Computed properties of Cd3Y2Al3 (P-6m2)

Cd3Y2Al3 was built from Mg3Y2In3 (P-6m2; itself made from Mg3Au by substitution) by replacing Mg by Cd, then replacing In by Al.

Method
We optimised the atoms and lattice with plane-wave PBEsol in Quantum ESPRESSO, keeping the symmetry. For comparison we relaxed it with the machine-learned potential PET-OMat-S.

Computing times, on virtual CPUs of a shared server
Method | k-points | One run
PBEsol (Quantum ESPRESSO) | 9×9×5 | 1.8 min on 6 CPUs
PET-OMat-S | n/a | under 1 s on 1 CPU
One run is the wall time to compute the 8-atom cell from scratch, at fixed geometry with those k-points, plus any analysis of its bands, orbitals and charges, which differs between methods.

A machine-learned potential finds that this structure, once disturbed, distorts and gains at least 268 meV per atom. The density of states is a broadened average over interpolated bands, and can be 20% or more from the value at the Fermi level itself.

Structure
The crystal is hexagonal (P-6m2). Its primitive cell in JSON:
{"lattice_angstrom": [[4.9729, 0.0, 0.0], [-2.4865, 4.3067, 0.0], [0.0, 0.0, 8.7694]], "species": ["Cd", "Cd", "Cd", "Y", "Y", "Al", "Al", "Al"], "fractional": [[0.6667, 0.3333, 0.0], [0.0, 0.0, 0.6658], [0.0, 0.0, 0.3342], [0.0, 0.0, 0.0], [0.3333, 0.6667, 0.5], [0.6667, 0.3333, 0.5], [0.3333, 0.6667, 0.8414], [0.3333, 0.6667, 0.1586]]}

Properties
Property | PBEsol | PET-OMat-S
Formation energy (eV/atom) | 0.056 | 0.048
Volume per atom (Å³) | 23.48 | 25.19
Density of states at E_F (states/eV per atom) | 0.56 | n/a

It has no band gap in PBEsol.

Stability
At 0 K, PET-OMat-S finds it unstable, with imaginary vibration at the zone centre (down to 96i cm⁻¹). In PBEsol it is unstable against its elements.